Crystal record: NaLaScNbO6 (R3)

This crystal was built from NaLa2NbO6 (R3) by replacing 50% of the La by Sc in an ordered pattern.

Method
We optimised the atoms and lattice with plane-wave r2SCAN in our DFT code, keeping the symmetry. We then ran G0W0@HSE06 (VASP) on the result. For comparison we relaxed it with PBEsol (our DFT code).

Computing times, on virtual CPUs of a shared Intel Xeon server
Method | k-points | One run
r2SCAN (our DFT code) | 6×6×6 | 1.8 min on 1 CPU
PBEsol (our DFT code) | 6×6×6 | 54 s on 1 CPU
r2SCAN (our DFT code, second run) | 6×6×6 | 68 s on 1 CPU
DD-PBE0 (VASP) | 3×3×3 | not given
HSE06 (our DFT code) | 3×3×3 | 1.8 min on 1 CPU
G0W0@HSE06 (VASP) | 4×4×4 | not given
evGW0@PBEsol (VASP) | 4×4×4 | not given
One run is the wall time to compute the 10-atom cell from scratch, at fixed geometry with those k-points, plus any analysis of its bands, orbitals and charges, which differs between methods. One run of DD-PBE0 (VASP) leaves out the run for its permittivity. Semilocal runs correct the energies, forces and stresses of HSE06 (our DFT code) for a coarse k-mesh, and a single run's time leaves them out.

The G0W0@HSE06 gap is rough, as its basis and k-mesh aren't fully converged.

Structure
The crystal is trigonal (R3). Its primitive cell in extended XYZ format, in Å:
10
Lattice="2.7507 1.5881 5.1613 -2.7507 1.5881 5.1613 0 -3.1762 5.1613" pbc="T T T"
O -1.557 -0.17 6.178
O 0.631 1.433 6.178
O 0.926 -1.263 6.178
O -1.109 -1.26 8.493
O -0.537 1.591 8.493
O 1.646 -0.331 8.493
Na 0 0 0.085
Nb 0 0 7.5
Sc 0 0 12.234
La 0 0 4.265

Na has 6 O at 2.32 to 2.54 Å; La has 6 O at 2.40 to 2.47 Å; Sc has 6 O at 2.06 to 2.19 Å.

Properties
Property | r2SCAN | G0W0@HSE06 | PBEsol
Band gap (eV) | 4.39 | 6.26 | 3.93
Formation energy (eV/atom) | −3.258 | n/a | −3.054
Volume per atom (Å³) | 13.53 | n/a | 13.37
Mean static permittivity | 17.5 | n/a | 17.9
Bulk modulus (GPa) | n/a | n/a | 97
Harmonic-mean electron mass (m_e) | 2.335 | n/a | 2.169

In r2SCAN the gap is direct; the valence edge is mainly O p. The self-consistent evGW0@PBEsol in the program VASP gives a band gap of 6.37 eV. Local-orbital PBEsol in the program CP2K has no result, as its relaxation didn't settle in 14 steps.

Stability
At 0 K, r2SCAN finds no imaginary vibration at the zone centre.